Relaxed structures: MnTe

Films of MnTe with (110) faces were cut to different thicknesses. Each has the bulk's composition, and bare surfaces. The in-plane lattice was held at the bulk's, and all atoms relaxed.

The (110) surface of MnTe (Fm-3m), 3.9 Å film, spin-polarized, not the ground state, relaxed in PBEsol (GPAW):
4
Lattice="3.9442 0 0 0 5.578 0 0 0 14.9722" pbc="T T F"
Te 1.972 0 6.202
Mn 1.972 2.789 6.97
Mn 0 0 8.002
Te 0 2.789 8.77

The (110) surface of MnTe (Fm-3m), 5.9 Å film, spin-polarized, not the ground state, relaxed in PBEsol (GPAW):
6
Lattice="3.9442 0 0 0 5.578 0 0 0 16.9443" pbc="T T F"
Te 1.972 0 6.509
Mn 1.972 2.789 6.677
Mn 0 0 8.472
Te 0 2.789 8.472
Mn 1.972 2.789 10.267
Te 1.972 0 10.435

The (110) surface of MnTe (Fm-3m), 7.9 Å film, spin-polarized, not the ground state, relaxed in PBEsol (GPAW):
8
Lattice="3.9442 0 0 0 5.578 0 0 0 18.9165" pbc="T T F"
Te 1.972 0 6.284
Mn 1.972 2.789 6.762
Mn 0 0 8.185
Te 0 2.789 8.609
Te 1.972 0 10.308
Mn 1.972 2.789 10.731
Mn 0 0 12.155
Te 0 2.789 12.632

The (110) surface of MnTe (Fm-3m), 9.9 Å film, spin-polarized, not the ground state, relaxed in PBEsol (GPAW):
10
Lattice="3.9442 0 0 0 5.578 0 0 0 20.8886" pbc="T T F"
Te 1.972 0 6.459
Mn 1.972 2.789 6.725
Mn 0 0 8.362
Te 0 2.789 8.537
Te 1.972 0 10.444
Mn 1.972 2.789 10.444
Te 0 2.789 12.352
Mn 0 0 12.527
Mn 1.972 2.789 14.164
Te 1.972 0 14.43
